Relaxed structures: Pu2Pt2In

In Pu2Pt2In, one In atom in 6 was replaced by Cd or Sn. All runs used one cell of 30 atoms, in which the atoms and the lattice relaxed.

Pu2Pt2In (P4/mbm), spin-polarized, not the ground state, relaxed in rVV10:
{"group": "P4/mbm", "cell": {"a": 7.809, "c": 3.85}, "sites": [["In", "2a", 0, 0, 0], ["Pt", "4g", 0.1317, 0.6317, 0], ["Pu", "4h", 0.1713, 0.3287, 0.5]]}

Cd substituting for In in Pu2Pt2In (P4/mbm), 1 in 6, spin-polarized, not the ground state, relaxed in PBEsol:
{"group": "P4/m", "cell": {"a": 7.558, "c": 11.311}, "sites": [["Cd", "1a", 0, 0, 0], ["In", "1c", 0.5, 0.5, 0], ["In", "2g", 0, 0, 0.3378], ["In", "2h", 0.5, 0.5, 0.3328], ["Pt", "4j", 0.1327, 0.6326, 0], ["Pt", "8l", 0.1324, 0.6326, 0.333], ["Pu", "4k", 0.1708, 0.3313, 0.5], ["Pu", "8l", 0.1698, 0.33, 0.1665]]}

Cd substituting for In in Pu2Pt2In (P4/mbm), 1 in 6, spin-polarized, not the ground state, relaxed in rVV10:
{"group": "P4/m", "cell": {"a": 7.815, "c": 11.537}, "sites": [["Cd", "1a", 0, 0, 0], ["In", "1c", 0.5, 0.5, 0], ["In", "2g", 0, 0, 0.3368], ["In", "2h", 0.5, 0.5, 0.3334], ["Pt", "4j", 0.132, 0.6322, 0], ["Pt", "8l", 0.1315, 0.6328, 0.333], ["Pu", "4k", 0.1717, 0.3302, 0.5], ["Pu", "8l", 0.1711, 0.3299, 0.1666]]}

Sn substituting for In in Pu2Pt2In (P4/mbm), 1 in 6, spin-polarized, not the ground state, relaxed in PBEsol:
{"group": "P4/m", "cell": {"a": 7.554, "c": 11.317}, "sites": [["In", "1c", 0.5, 0.5, 0], ["In", "2g", 0, 0, 0.3395], ["In", "2h", 0.5, 0.5, 0.3297], ["Pt", "4j", 0.1329, 0.6302, 0], ["Pt", "8l", 0.1321, 0.632, 0.3332], ["Pu", "4k", 0.172, 0.3308, 0.5], ["Pu", "8l", 0.1688, 0.327, 0.1663], ["Sn", "1a", 0, 0, 0]]}

Sn substituting for In in Pu2Pt2In (P4/mbm), 1 in 6, spin-polarized, not the ground state, relaxed in rVV10:
{"group": "P4/m", "cell": {"a": 7.806, "c": 11.55}, "sites": [["In", "1c", 0.5, 0.5, 0], ["In", "2g", 0, 0, 0.3392], ["In", "2h", 0.5, 0.5, 0.3301], ["Pt", "4j", 0.1332, 0.6289, 0], ["Pt", "8l", 0.1319, 0.6311, 0.3332], ["Pu", "4k", 0.1726, 0.3292, 0.5], ["Pu", "8l", 0.1694, 0.3257, 0.1662], ["Sn", "1a", 0, 0, 0]]}
